Relaxed structures: Ba2AlSb

One point defect at a time was put into Ba2AlSb: Ba vacancy (next to 4 Al, 8 Ba and 3 Sb); Ba interstitial. The perfect cell has 32 atoms. Its lattice was held, and the atoms relaxed.

A neutral Ba vacancy (next to 4 Al, 8 Ba and 3 Sb) in Ba2AlSb (Amm2), 32-atom cell, relaxed in PBE (VASP):
{"group": "Cmm2", "cell": {"a": 10.493, "b": 18.29, "c": 12.645}, "sites": [["Al", "4e", 0, 0.1258, 0.4229], ["Al", "4e", 0, 0.3751, 0.4348], ["Al", "8f", 0.2384, 0.3728, 0.9317], ["Ba", "2b", 0, 0.5, 0.8649], ["Ba", "4c", 0.25, 0.25, 0.3627], ["Ba", "4d", 0.2475, 0.5, 0.3609], ["Ba", "4e", 0, 0.1191, 0.1278], ["Ba", "4e", 0, 0.2481, 0.8624], ["Ba", "4e", 0, 0.374, 0.1438], ["Ba", "8f", 0.2429, 0.1225, 0.6432], ["Sb", "2a", 0, 0, 0.5564], ["Sb", "2b", 0, 0.5, 0.5724], ["Sb", "4c", 0.25, 0.25, 0.0714], ["Sb", "4d", 0.2438, 0.5, 0.0667], ["Sb", "4e", 0, 0.2501, 0.569]]}

A neutral Ba interstitial in Ba2AlSb (Amm2), 32-atom cell, relaxed in PBE (VASP):
{"group": "Cmm2", "cell": {"a": 10.493, "b": 18.29, "c": 12.645}, "sites": [["Al", "2a", 0, 0, 0.9186], ["Al", "2b", 0, 0.5, 0.9312], ["Al", "4c", 0.25, 0.25, 0.4381], ["Al", "4d", 0.2417, 0.5, 0.4223], ["Al", "4e", 0, 0.2507, 0.9251], ["Ba", "2a", 0, 0, 0.6359], ["Ba", "2b", 0, 0.5, 0.2481], ["Ba", "2b", 0, 0.5, 0.6394], ["Ba", "4c", 0.25, 0.25, 0.1429], ["Ba", "4d", 0.227, 0, 0.1229], ["Ba", "4e", 0, 0.1234, 0.3622], ["Ba", "4e", 0, 0.2485, 0.6447], ["Ba", "4e", 0, 0.3569, 0.3848], ["Ba", "8f", 0.2499, 0.3752, 0.8583], ["Sb", "4e", 0, 0.1286, 0.0617], ["Sb", "4e", 0, 0.3712, 0.0637], ["Sb", "8f", 0.2482, 0.1241, 0.571]]}
